Relaxed structures: CdCo5O6

In CdCo5O6 at 8 GPa, every Cd atom was replaced by Mg, Cu or Hg. Each began in the structure of CdCo5O6, and the atoms and the lattice relaxed at 8 GPa within its symmetry.

MgCo5O6 (P3m1), at 8 GPa, spin-polarized, relaxed in PBE (VASP):
{"group": "P3m1", "cell": {"a": 3.168, "c": 15.408}, "sites": [["Co", "1a", 0, 0, 0.1664], ["Co", "1a", 0, 0, 0.4987], ["Co", "1b", "1/3", "2/3", 0.0008], ["Co", "1b", "1/3", "2/3", 0.3324], ["Co", "1b", "1/3", "2/3", 0.6642], ["Mg", "1a", 0, 0, 0.836], ["O", "1a", 0, 0, 0.0402], ["O", "1a", 0, 0, 0.373], ["O", "1a", 0, 0, 0.7085], ["O", "1b", "1/3", "2/3", 0.2067], ["O", "1b", "1/3", "2/3", 0.5391], ["O", "1b", "1/3", "2/3", 0.8734]]}

CuCo5O6 (P3m1), at 8 GPa, spin-polarized, relaxed in PBE (VASP):
{"group": "P3m1", "cell": {"a": 3.111, "c": 15.659}, "sites": [["Co", "1a", 0, 0, 0.1654], ["Co", "1a", 0, 0, 0.4975], ["Co", "1b", "1/3", "2/3", 0.3313], ["Co", "1b", "1/3", "2/3", 0.664], ["Co", "1b", "1/3", "2/3", 0.9982], ["Cu", "1a", 0, 0, 0.8311], ["O", "1a", 0, 0, 0.0425], ["O", "1a", 0, 0, 0.3745], ["O", "1a", 0, 0, 0.7051], ["O", "1b", "1/3", "2/3", 0.2084], ["O", "1b", "1/3", "2/3", 0.5407], ["O", "1b", "1/3", "2/3", 0.8805]]}

HgCo5O6 (P3m1), at 8 GPa, spin-polarized, relaxed in PBE (VASP):
{"group": "P3m1", "cell": {"a": 3.088, "c": 16.911}, "sites": [["Co", "1a", 0, 0, 0.176], ["Co", "1a", 0, 0, 0.4847], ["Co", "1b", "1/3", "2/3", 0.0194], ["Co", "1b", "1/3", "2/3", 0.33], ["Co", "1b", "1/3", "2/3", 0.6402], ["Hg", "1a", 0, 0, 0.823], ["O", "1a", 0, 0, 0.0634], ["O", "1a", 0, 0, 0.371], ["O", "1a", 0, 0, 0.674], ["O", "1b", "1/3", "2/3", 0.2161], ["O", "1b", "1/3", "2/3", 0.525], ["O", "1b", "1/3", "2/3", 0.9167]]}
